Relaxed structures: Pt3Fe

Biaxial strain was applied to Pt3Fe in the (001) plane. Positive strain is tensile. The atoms and the rest of the lattice relaxed, so that the only stress is the imposed one.

Pt3Fe (P4/mmm), +1.2% biaxial strain in the (001) plane, spin-polarized, relaxed in PBE (VASP):
{"group": "P4/mmm", "cell": {"a": 3.965, "c": 3.82}, "sites": [["Fe", "1a", 0, 0, 0], ["Pt", "1c", 0.5, 0.5, 0], ["Pt", "2e", 0, 0.5, 0.5]]}

Pt3Fe (P4/mmm), +2.4% biaxial strain in the (001) plane, spin-polarized, relaxed in PBE (VASP):
{"group": "P4/mmm", "cell": {"a": 4.012, "c": 3.762}, "sites": [["Fe", "1a", 0, 0, 0], ["Pt", "1c", 0.5, 0.5, 0], ["Pt", "2e", 0, 0.5, 0.5]]}

Pt3Fe (P4/mmm), +3.6% biaxial strain in the (001) plane, spin-polarized, relaxed in PBE (VASP):
{"group": "P4/mmm", "cell": {"a": 4.059, "c": 3.703}, "sites": [["Fe", "1a", 0, 0, 0], ["Pt", "1c", 0.5, 0.5, 0], ["Pt", "2e", 0, 0.5, 0.5]]}

Pt3Fe (P4/mmm), +3.6% biaxial strain in the (001) plane, other dimensions held, spin-polarized, relaxed in PBE (VASP):
{"group": "P4/mmm", "cell": {"a": 4.059, "c": 3.876}, "sites": [["Fe", "1a", 0, 0, 0], ["Pt", "1c", 0.5, 0.5, 0], ["Pt", "2e", 0, 0.5, 0.5]]}
